Relaxed structures: SbTaAs2I2

In SbTaAs2I2, every As atom was replaced by P or Bi. Each began in the structure of SbTaAs2I2, and the atoms and the lattice relaxed within its symmetry.

SbTaAs2I2 (P-6m2), unstable to distortion according to a learned potential, relaxed in PBE+D3(BJ) (GPAW):
{"group": "P-6m2", "cell": {"a": 3.878, "c": 12.931}, "sites": [["As", "2h", "1/3", "2/3", 0.3993], ["I", "2i", "2/3", "1/3", 0.1759], ["Sb", "1c", "1/3", "2/3", 0], ["Ta", "1f", "2/3", "1/3", 0.5]]}

SbTaP2I2 (P-6m2), held on the lattice of SbTaAs2I2, relaxed in PBE+D3(BJ) (GPAW):
{"group": "P-6m2", "cell": {"a": 3.878, "c": 12.928}, "sites": [["I", "2i", "2/3", "1/3", 0.1758], ["P", "2h", "1/3", "2/3", 0.4112], ["Sb", "1c", "1/3", "2/3", 0], ["Ta", "1f", "2/3", "1/3", 0.5]]}
